Relaxed structures: Ni2Au3CuSn6

Hydrostatic pressure was applied to Ni2Au3CuSn6. The atoms and the lattice relaxed at each pressure.

Ni2Au3CuSn6 (P-31c), at 4 GPa, relaxed in r2SCAN (VASP):
{"group": "P-31c", "cell": {"a": 7.103, "c": 10.535}, "sites": [["Au", "2b", 0, 0, 0], ["Au", "4f", "1/3", "2/3", 0.0033], ["Cu", "2c", "1/3", "2/3", 0.25], ["Ni", "2a", 0, 0, 0.25], ["Ni", "2d", "1/3", "2/3", 0.75], ["Sn", "12i", 0.0074, 0.3344, 0.6428]]}

Ni2Au3CuSn6 (P-31c), at 4 GPa, relaxed in PBEsol (VASP):
{"group": "P-31c", "cell": {"a": 7.065, "c": 10.464}, "sites": [["Au", "2b", 0, 0, 0], ["Au", "4f", "1/3", "2/3", 0.0033], ["Cu", "2c", "1/3", "2/3", 0.25], ["Ni", "2a", 0, 0, 0.25], ["Ni", "2d", "1/3", "2/3", 0.75], ["Sn", "12i", 0.0073, 0.3345, 0.642]]}

Ni2Au3CuSn6 (P-31c), at 8 GPa, relaxed in r2SCAN (VASP):
{"group": "P-31c", "cell": {"a": 7.03, "c": 10.442}, "sites": [["Au", "2b", 0, 0, 0], ["Au", "4f", "1/3", "2/3", 0.0031], ["Cu", "2c", "1/3", "2/3", 0.25], ["Ni", "2a", 0, 0, 0.25], ["Ni", "2d", "1/3", "2/3", 0.75], ["Sn", "12i", 0.007, 0.3343, 0.6428]]}

Ni2Au3CuSn6 (P-31c), at 8 GPa, relaxed in PBEsol (VASP):
{"group": "P-31c", "cell": {"a": 6.993, "c": 10.374}, "sites": [["Au", "2b", 0, 0, 0], ["Au", "4f", "1/3", "2/3", 0.0032], ["Cu", "2c", "1/3", "2/3", 0.25], ["Ni", "2a", 0, 0, 0.25], ["Ni", "2d", "1/3", "2/3", 0.75], ["Sn", "12i", 0.0069, 0.3344, 0.6421]]}

Ni2Au3CuSn6 (P-31c), at 12 GPa, relaxed in r2SCAN (VASP):
{"group": "P-31c", "cell": {"a": 6.966, "c": 10.362}, "sites": [["Au", "2b", 0, 0, 0], ["Au", "4f", "1/3", "2/3", 0.003], ["Cu", "2c", "1/3", "2/3", 0.25], ["Ni", "2a", 0, 0, 0.25], ["Ni", "2d", "1/3", "2/3", 0.75], ["Sn", "12i", 0.0066, 0.3343, 0.6429]]}

Ni2Au3CuSn6 (P-31c), at 12 GPa, relaxed in PBEsol (VASP):
{"group": "P-31c", "cell": {"a": 6.93, "c": 10.298}, "sites": [["Au", "2b", 0, 0, 0], ["Au", "4f", "1/3", "2/3", 0.0031], ["Cu", "2c", "1/3", "2/3", 0.25], ["Ni", "2a", 0, 0, 0.25], ["Ni", "2d", "1/3", "2/3", 0.75], ["Sn", "12i", 0.0066, 0.3344, 0.6422]]}
